Magnetic moments of HfCr6Ga6 (Immm)

The starting structure is that of ScFe6Ga6 (Immm), with Fe replaced by Cr, and Sc replaced by Hf.

VASP relaxed the atoms and the lattice in PBE, with PBE PAW potentials (Cr_pv, Ga_d, Hf_pv), a 520 eV cutoff, Gaussian smearing of 0.1 eV and 6×6×6 k-points along the computed cell's own vectors. The spins are collinear and spin–orbit coupling is left out, so no moment has an orbital part. An atom's moment is the part within a sphere round it, so the atoms' moments needn't add up to the cell's.

Computing times, on virtual CPUs of a shared Intel Xeon server
Method | k-points | Work | Runs | Total CPU time
PBE (VASP) | 6×6×6 | 1 cell of 13 atoms, relaxed | 6 | 9.2 h
A total includes any relaxation, mostly from another method's geometry, and further runs for band edges, spin states, other properties or references, whose cells and meshes can differ.

The PBE formation energy is against the pure elements, each relaxed by the same method, and has no fitted corrections. In a test on known compounds, such values lay typically 0.05 eV per atom from measured enthalpies, and over 0.18 in one case of ten. It doesn't show whether the crystal is stable against other compounds.

The crystal is orthorhombic, Immm (No. 71), with a = 5.019 Å, b = 8.600 Å, c = 8.617 Å. These and the sites are of the conventional cell, and the computed one has 13 atoms.

Element | Site | Position | Spin moment in PBE (μB)
Cr | 4i | 0, 0, 0.2441 | −0.01
Cr | 8k | 1/4, 1/4, 1/4 | 0.01
Ga | 4j | 0, 1/2, 0.1797 | 0.00
Ga | 4h | 0, 0.1591, 1/2 | 0.00
Ga | 4g | 0, 0.1759, 0 | 0.00
Hf | 2b | 1/2, 0, 0 | 0.00

Net spin moment of the 13-atom cell: PBE gives 0.00 μB
Formation energy: PBE gives −0.102 eV/atom
Volume: PBE gives 14.30 Å³ per atom

In PBE the state given has no atom with a moment of 0.1 μB or more, and no gap or one of under 0.1 eV. Its spins started with sizes of 3 μB on Cr. The crystal was first relaxed from a start with parallel spins, and two other patterns of signs were then tried at that geometry. Both ended with much the same moments as the first. An order that wasn't tried may lie lower. The relaxation kept the symmetry of the atoms and their starting spins. Any distortions of under 0.02 Å were then averaged out.